Computed properties of AuAg2In3 (Fmm2)

The starting structure is that of AgIn2 (I4/mcm), with 1/4 of the In replaced by Au in one ordered arrangement.

Structure relaxed by PBEsol in the program VASP. Relaxed separately: the machine-learned potential MACE-MPA-0.

Computing times, on virtual CPUs of a shared server
Method | k-points | One run
PBEsol (VASP) | 8×8×8 | 3.5 min on 1 CPU
LAK (VASP) | 8×8×8 | 6 min on 6 CPUs
MACE-MPA-0 | n/a | under 1 s on 1 CPU
One run is the wall time to compute the 6-atom cell from scratch, at fixed geometry with those k-points, plus any analysis of its bands, orbitals and charges, which differs between methods.

A machine-learned potential finds that this structure, once disturbed, distorts and gains at least 38 meV per atom. The density of states is a broadened average over interpolated bands, and can be 20% or more from the value at the Fermi level itself.

The crystal is orthorhombic (Fmm2). Its primitive cell in fractional coordinates:
a, b, c = 6.727, 5.438, 5.536 Å; α, β, γ = 75.61°, 51.54°, 52.85°
Ag 0.7462 0.7462 0.7538
Ag 0.2462 0.2462 0.2538
In 0.6518 0.3457 0.6543
In 0.8523 0.8523 0.1477
In 0.3457 0.6518 0.3482
Au 0.1579 0.1579 0.8421

Property | PBEsol | MACE-MPA-0
Formation energy (eV/atom) | −0.034 | −0.030
Volume per atom (Å³) | 20.63 | 21.99
Density of states at E_F (states/eV per atom) | 0.31 | n/a

It has no band gap in PBEsol. With 11×11×11 k-points in place of 8×8×8, PBEsol gives a density of states at E_F of 0.34 states/eV per atom.

At 0 K, MACE-MPA-0 finds a vibration that is very soft or unstable.